Relaxed structures: TiGeSi

In TiGeSi, a fraction x of the Ti atoms was replaced by Zr. Every composition used one cell of 12 atoms with 4 of these sites, and the atoms and the lattice relaxed.

ZrTi3Ge4Si4 (C222), relaxed in PBEsol:
{"group": "C222", "cell": {"a": 8.471, "b": 8.725, "c": 4.946}, "sites": [["Ge", "4e", 0.1694, 0, 0], ["Ge", "4f", 0.1605, 0.5, 0.5], ["Si", "8l", 0.086, 0.2552, 0.2428], ["Ti", "2b", 0, 0.5, 0], ["Ti", "4k", 0.25, 0.25, 0.7487], ["Zr", "2d", 0, 0, 0.5]]}

Zr3TiGe4Si4 (C222), relaxed in PBEsol:
{"group": "C222", "cell": {"a": 8.662, "b": 8.938, "c": 5.072}, "sites": [["Ge", "8l", 0.0886, 0.2555, 0.7546], ["Si", "4e", 0.1637, 0, 0], ["Si", "4f", 0.1557, 0.5, 0.5], ["Ti", "2b", 0, 0.5, 0], ["Zr", "2d", 0, 0, 0.5], ["Zr", "4k", 0.25, 0.25, 0.2515]]}

ZrGeSi (F222), relaxed in r2SCAN:
{"group": "F222", "cell": {"a": 5.176, "b": 8.849, "c": 9.077}, "sites": [["Ge", "8f", 0, 0.1571, 0], ["Si", "8i", 0.25, 0.095, 0.25], ["Zr", "4b", 0, 0, 0.5], ["Zr", "4d", 0.25, 0.25, 0.75]]}
